Relaxed structures: Sn3Si5C6Ge2

In Sn3Si5C6Ge2, one C atom in 12 (site 4 of 6) was replaced by B, N or P. All runs used one cell of 32 atoms, in which the atoms and the lattice relaxed.

Sn3Si5C6Ge2 (P1), relaxed in PBEsol:
32
Lattice="-0.0004 -6.6934 -0.0002 -1.6114 3.3468 5.85 -10.293 1.6725 -5.7385" pbc="T T T"
Ge -10.176 -1.675 -5.409
Ge -10.176 1.672 -5.409
Ge -7.464 -3.346 -4.082
Ge -7.464 0 -4.082
Sn -9.15 -3.347 -2.261
Sn -9.15 0 -2.26
C -5.698 -3.347 -1.413
C -5.697 0 -1.413
C -8.398 -1.673 -1.101
C -8.398 1.674 -1.101
Sn -3.615 -3.347 -0.802
Sn -3.615 -0.001 -0.801
Si -6.495 -1.674 -0.654
Si -6.494 1.673 -0.654
Si -9.486 -1.673 0.354
Si -9.486 1.674 0.354
C -6.145 -1.674 1.448
C -6.144 1.673 1.448
C -3.374 -3.347 1.484
C -3.373 -0.001 1.484
Si -1.51 -3.347 1.995
Si -4.321 -1.674 2.048
Si -1.51 0 1.995
Si -4.32 1.673 2.048
Si -6.872 0 2.349
Si -6.872 3.346 2.349
C -1.02 -1.674 2.824
C -1.02 1.673 2.824
C -4.388 -1.674 3.949
C -4.388 1.673 3.949
Sn -2.341 -1.674 4.504
Sn -2.341 1.673 4.504

B substituting for C (site 4 of 6) in Sn3Si5C6Ge2 (P1), 1 in 12, relaxed in PBEsol:
32
Lattice="0.0002 -6.6927 0.0003 -1.607 3.3462 5.869 -10.3349 1.6736 -5.7772" pbc="T T T"
Ge -10.199 -1.701 -5.468
Ge -10.208 1.701 -5.466
Ge -7.489 -3.345 -4.099
Ge -7.475 -0.001 -4.088
Sn -9.199 -3.347 -2.287
Sn -9.189 0.001 -2.288
C -5.727 -3.33 -1.418
C -5.727 -0.016 -1.417
C -8.459 -1.674 -1.122
C -8.432 1.674 -1.119
Sn -3.626 -3.345 -0.791
Sn -3.626 -0.001 -0.79
Si -6.543 -1.673 -0.679
Si -6.512 1.674 -0.68
Si -9.51 1.682 0.347
Si -9.522 -1.682 0.351
C -6.174 -1.672 1.424
C -3.37 -3.34 1.467
C -3.372 -0.007 1.466
C -6.147 1.673 1.488
Si -1.506 -3.344 1.979
Si -4.323 -1.672 2.016
Si -1.509 -0.003 1.979
Si -4.304 1.672 2.063
Si -6.889 -0.007 2.372
Si -6.88 3.355 2.373
C -0.991 -1.672 2.812
C -1.032 1.672 2.833
B -4.427 -1.673 3.972
C -4.385 1.674 3.968
Sn -2.347 -1.673 4.48
Sn -2.347 1.672 4.53

B substituting for C (site 4 of 6) in Sn3Si5C6Ge2 (P1), 1 in 12, relaxed in HSE06:
32
Lattice="0.0001 -6.7144 0.0001 -1.5901 3.3571 5.8764 -10.3218 1.6788 -5.8105" pbc="T T T"
Ge -10.19 -1.695 -5.531
Ge -10.198 1.695 -5.529
Ge -7.5 -3.356 -4.133
Ge -7.484 -0.001 -4.122
Sn -9.174 -3.357 -2.295
Sn -9.164 0 -2.298
C -5.711 -3.341 -1.43
C -5.71 -0.016 -1.428
C -8.451 -1.679 -1.138
C -8.427 1.68 -1.137
Sn -3.613 -3.358 -0.806
Sn -3.612 0 -0.804
Si -6.532 -1.679 -0.696
Si -6.503 1.679 -0.701
Si -9.497 -1.687 0.348
Si -9.485 1.687 0.342
C -6.157 -1.678 1.441
C -3.355 -3.35 1.453
C -3.356 -0.007 1.454
C -6.132 1.678 1.505
Si -1.483 -3.353 1.967
Si -4.305 -1.678 2.019
Si -1.486 -0.004 1.967
Si -4.289 1.678 2.063
Si -6.893 -0.005 2.37
Si -6.884 3.363 2.372
C -0.973 -1.678 2.814
C -1.011 1.678 2.826
B -4.393 -1.679 3.976
C -4.361 1.679 3.971
Sn -2.319 -1.678 4.477
Sn -2.326 1.678 4.509

N substituting for C (site 4 of 6) in Sn3Si5C6Ge2 (P1), 1 in 12, relaxed in PBEsol:
32
Lattice="-0.0009 -6.6303 0 -1.6149 3.315 5.9469 -10.2219 1.6561 -5.8094" pbc="T T T"
Ge -10.152 -1.729 -5.487
Ge -10.154 1.724 -5.487
Ge -7.419 -3.322 -4.091
Ge -7.449 0.008 -4.143
Sn -9.074 0.001 -2.26
Sn -9.087 -3.317 -2.241
C -5.657 -3.317 -1.432
C -5.662 0.002 -1.443
C -8.352 -1.653 -1.071
C -8.359 1.653 -1.061
Sn -3.573 -3.412 -0.767
Sn -3.577 0.094 -0.774
Si -6.431 -1.658 -0.664
Si -6.444 1.657 -0.656
Si -9.462 -1.631 0.372
Si -9.459 1.633 0.389
C -6.101 -1.66 1.458
C -6.102 1.659 1.5
C -3.338 -3.312 1.58
C -3.342 -0.006 1.577
Si -4.261 -1.66 1.984
Si -1.5 -3.324 2.058
Si -1.503 0.007 2.058
Si -4.289 1.657 2.133
Si -6.821 0 2.399
Si -6.843 3.315 2.385
C -0.987 -1.658 2.866
C -1.01 1.656 2.921
N -4.349 -1.659 3.764
C -4.402 1.656 4.054
Sn -2.394 -1.658 4.485
Sn -2.346 1.656 4.6

N substituting for C (site 4 of 6) in Sn3Si5C6Ge2 (P1), 1 in 12, relaxed in HSE06:
32
Lattice="-0.0004 -6.6198 -0.0001 -1.5899 3.31 5.9841 -10.2163 1.6542 -5.8874" pbc="T T T"
Ge -10.156 -1.747 -5.604
Ge -10.159 1.746 -5.604
Ge -7.428 -3.317 -4.16
Ge -7.459 0.005 -4.216
Sn -9.073 -3.31 -2.286
Sn -9.055 -0.001 -2.308
C -5.644 -3.308 -1.476
C -5.651 -0.001 -1.489
C -8.355 -1.65 -1.113
C -8.361 1.649 -1.108
Sn -3.574 -3.484 -0.758
Sn -3.577 0.173 -0.767
Si -6.424 -1.654 -0.728
Si -6.437 1.654 -0.732
Si -9.442 -1.628 0.349
Si -9.438 1.627 0.361
C -6.072 -1.656 1.491
C -3.304 -3.309 1.595
C -3.307 -0.002 1.595
C -6.073 1.656 1.576
Si -4.21 -1.656 1.972
Si -1.477 -3.323 2.053
Si -1.48 0.013 2.053
Si -4.251 1.655 2.182
Si -6.82 0 2.415
Si -6.84 3.31 2.4
C -0.954 -1.655 2.87
C -0.994 1.654 2.951
N -4.285 -1.656 3.706
C -4.387 1.654 4.133
Sn -2.379 -1.654 4.461
Sn -2.331 1.655 4.629

P substituting for C (site 4 of 6) in Sn3Si5C6Ge2 (P1), 1 in 12, relaxed in PBEsol (doubtful: the cells may differ in a second way, such as a distortion that only some of them made, so their differences needn't come from the stated change):
32
Lattice="-0.0011 -6.6391 0.0048 -1.7496 3.3154 6.2797 -10.0544 1.6621 -5.8635" pbc="T T T"
Ge -10.02 -1.566 -5.512
Ge -10.039 1.575 -5.526
Ge -7.244 -3.328 -4.02
Ge -7.186 0.02 -3.984
Sn -8.941 -3.329 -2.066
Sn -8.916 0.009 -2.067
C -5.832 -3.314 -1.032
C -5.836 -0.008 -1.028
Sn -3.713 -3.18 -0.78
C -8.443 -1.664 -0.791
Sn -3.716 -0.151 -0.773
C -8.405 1.664 -0.766
Si -6.536 -1.662 -0.425
Si -6.481 1.661 -0.383
Si -9.473 -1.683 0.732
Si -9.447 1.685 0.751
C -6.079 -1.658 1.475
C -3.321 -3.346 1.623
C -3.32 0.023 1.626
C -6.078 1.659 1.57
Si -4.218 -1.658 1.875
Si -1.5 -3.321 2.172
Si -1.502 -0.002 2.169
Si -4.287 1.655 2.206
Si -6.663 -0.023 2.406
Si -6.621 3.349 2.425
C -1.021 1.656 3.041
C -0.998 -1.659 3.053
P -4.599 -1.677 4.097
C -4.484 1.65 4.141
Sn -2.44 1.65 4.715
Sn -2.253 -1.656 4.832

P substituting for C (site 4 of 6) in Sn3Si5C6Ge2 (P1), 1 in 12, relaxed in HSE06 (doubtful: the cells may differ in a second way, such as a distortion that only some of them made, so their differences needn't come from the stated change):
32
Lattice="-0.002 -6.7049 0.0052 -1.7275 3.3475 6.2347 -10.0731 1.6776 -5.8618" pbc="T T T"
Ge -10.017 -1.563 -5.519
Ge -10.032 1.572 -5.53
Ge -7.318 -3.356 -4.078
Ge -7.223 0.015 -4.03
Sn -8.944 -3.36 -2.082
Sn -8.897 0.005 -2.086
C -5.823 -3.348 -1.039
C -5.843 -0.012 -1.022
Sn -3.72 -3.217 -0.801
C -8.44 -1.684 -0.832
Sn -3.736 -0.155 -0.817
C -8.407 1.682 -0.816
Si -6.536 -1.681 -0.433
Si -6.486 1.675 -0.405
Si -9.455 -1.708 0.704
Si -9.432 1.708 0.715
C -6.078 -1.673 1.487
C -3.327 -3.366 1.587
C -3.323 0.011 1.593
C -6.08 1.674 1.552
Si -4.229 -1.669 1.899
Si -1.493 -3.352 2.14
Si -1.496 -0.004 2.138
Si -4.293 1.666 2.182
Si -6.729 -0.01 2.332
Si -6.657 3.371 2.376
C -0.981 -1.676 3.026
C -1.022 1.673 3.012
P -4.486 -1.695 4.14
C -4.464 1.659 4.133
Sn -2.421 1.67 4.686
Sn -2.154 -1.674 4.831
